Relaxed structures: LiAsO3

One point defect at a time was put into LiAsO3: Li vacancy; As vacancy. The perfect cell has 40 atoms. Its lattice was held, and the atoms relaxed.

LiAsO3 (R-3), relaxed in LDA (VASP):
{"group": "R-3", "cell": {"a": 4.805, "c": 13.886}, "sites": [["As", "6c", 0, 0, 0.3395], ["Li", "6c", 0, 0, 0.1351], ["O", "18f", 0.0097, 0.6343, 0.9254]]}

A neutral Li vacancy in LiAsO3 (R-3), 40-atom cell, spin-polarized, relaxed in LDA (VASP):
{"group": "R3", "cell": {"a": 9.61, "c": 13.886}, "sites": [["As", "3a", 0, 0, 0.3357], ["As", "3a", 0, 0, 0.6594], ["As", "9b", 0.0008, 0.5019, 0.6615], ["As", "9b", 0.1666, 0.3334, 0.6735], ["Li", "3a", 0, 0, 0.8651], ["Li", "9b", 0.0014, 0.5011, 0.1356], ["Li", "9b", 0.0118, 0.5069, 0.8625], ["O", "9b", 0.0048, 0.8124, 0.0757], ["O", "9b", 0.0051, 0.3176, 0.0751], ["O", "9b", 0.0156, 0.8548, 0.7409], ["O", "9b", 0.0197, 0.1721, 0.5921], ["O", "9b", 0.0214, 0.6721, 0.5912], ["O", "9b", 0.152, 0.4806, 0.5935], ["O", "9b", 0.1653, 0.0171, 0.2599], ["O", "9b", 0.1691, 0.1513, 0.4066]]}

A neutral As vacancy in LiAsO3 (R-3), 40-atom cell, spin-polarized, relaxed in LDA (VASP):
{"group": "R3", "cell": {"a": 9.61, "c": 13.886}, "sites": [["As", "3a", 0, 0, 0.6595], ["As", "9b", 0.0001, 0.5022, 0.339], ["As", "9b", 0.1686, 0.3425, 0.992], ["Li", "3a", 0, 0, 0.1631], ["Li", "3a", 0, 0, 0.8632], ["Li", "9b", 0.1646, 0.334, 0.4674], ["Li", "9b", 0.1666, 0.8252, 0.1981], ["O", "9b", 0.0014, 0.3175, 0.0733], ["O", "9b", 0.0068, 0.8172, 0.0757], ["O", "9b", 0.0145, 0.8537, 0.7404], ["O", "9b", 0.0221, 0.6703, 0.5913], ["O", "9b", 0.0238, 0.1723, 0.5909], ["O", "9b", 0.1529, 0.4811, 0.5934], ["O", "9b", 0.1654, 0.6932, 0.0798], ["O", "9b", 0.1727, 0.0153, 0.2502]]}
